Relaxed structures: InGa2AlO6

In InGa2AlO6, every In atom was replaced by Sc, Gd or Lu. Each began in the structure of InGa2AlO6, and the atoms and the lattice relaxed within its symmetry.

GdGa2AlO6 (R3), spin-polarized, relaxed in PBEsol (VASP):
{"group": "R3", "cell": {"a": 5.161, "c": 13.7}, "sites": [["Al", "3a", 0, 0, 0.347], ["Ga", "3a", 0, 0, 0.1393], ["Ga", "3a", 0, 0, 0.6518], ["Gd", "3a", 0, 0, 0.8747], ["O", "9b", 0.0003, 0.6773, 0.7434], ["O", "9b", 0.0291, 0.4216, 0.919]]}

GdGa2AlO6 (R3), held on the lattice of InGa2AlO6, spin-polarized, relaxed in PBEsol (VASP):
{"group": "R3", "cell": {"a": 5.078, "c": 13.64}, "sites": [["Al", "3a", 0, 0, 0.3471], ["Ga", "3a", 0, 0, 0.1399], ["Ga", "3a", 0, 0, 0.6535], ["Gd", "3a", 0, 0, 0.876], ["O", "9b", 0.0104, 0.667, 0.4098], ["O", "9b", 0.0273, 0.4246, 0.918]]}
